Crystal record: Sr2Sc2Ag2Te3Se3 (Amm2)

This crystal was modelled from SrScAgTe3 (P21/m) by relaxing it anew from a structure of space group Cmcm, then replacing 50% of the Te by Se in an ordered pattern.

How was it computed?
The geometry is from r2SCAN (VASP, 450 eV cutoff) under symmetry constraints. Single-point runs followed with the hybrid HSE06 (VASP). Values from PBEsol (VASP) follow a separate relaxation.

Computing times, on virtual CPUs of a shared Intel Xeon server
Method | k-points | One run
r2SCAN (VASP) | 6×6×2 | 3.2 min on 8 CPUs
PBEsol (VASP) | 6×6×2 | 4.3 min on 2 CPUs
r2SCAN+rVV10 (VASP) | 6×6×2 | 12 min on 4 CPUs
mTASK (VASP) | 6×6×2 | 27 min on 4 CPUs
r2SCANh (VASP) | 4×4×1 | 14 min on 16 CPUs
HSE06 (VASP) | 4×4×1 | 11 min on 16 CPUs
One run is the wall time to compute the 12-atom cell from scratch, at fixed geometry with those k-points, plus any analysis of its bands, orbitals and charges, which differs between methods.

Spin-orbit coupling is left out of the properties listed below, though the crystal holds Te. Optical values are for the mean permittivity over polarisations, from direct transitions, broadened by 0.1 eV or more, and lack excitons, local fields and phonons. They have a k-mesh of their own (8×8×4), which can leave them a few per cent off. For HSE06 they come from the transitions of r2SCAN, all moved by the difference between the direct gaps, which can jump by a few tenths of an eV where that gap changes its k-point or its bands. The onset of absorption is not the band gap. In tests on known crystals, it was typically 23% too low in PBEsol and 8% too low in r2SCAN, but 9% too high with the hybrid HSE06.

What does the calculation predict?
Property | r2SCAN | HSE06 | PBEsol
Band gap (eV) | 0.90 | 1.37 | 0.46
Formation energy (eV/atom) | −1.429 | n/a | −1.237
Volume per atom (Å³) | 26.92 | n/a | 25.65
Onset of strong absorption (10 per μm), in eV | 2.01 | 2.51 | 1.68

In r2SCAN the gap is indirect; the valence edge is mainly Te p and Se p; the conduction edge is mainly Sc d.

What is known of its stability?
At 0 K, the machine-learned potential PET-OMat-S+D3(BJ) finds almost no stiffness against one strain. Its r2SCAN energy of mixing from SrScAgTe3 and SrScAgSe3 in the Cmcm structure is +16 meV/atom.

Where are the atoms?
The crystal is orthorhombic (Amm2). Its primitive cell in extended XYZ format, in Å:
12
Lattice="2.1088 -7.0592 0 2.1088 7.0592 0 0 0 10.852" pbc="T T T"
Sc 2.109 -6.971 10.695
Sc 2.109 -6.971 5.583
Sr 2.109 3.725 2.713
Sr 2.109 -3.602 8.139
Ag 2.109 -0.504 2.713
Ag 2.109 0.377 8.139
Te 2.109 -5.821 2.713
Te 2.109 -1.978 0.41
Te 2.109 -1.978 5.016
Se 2.109 5.876 8.139
Se 2.109 1.864 10.247
Se 2.109 1.864 6.031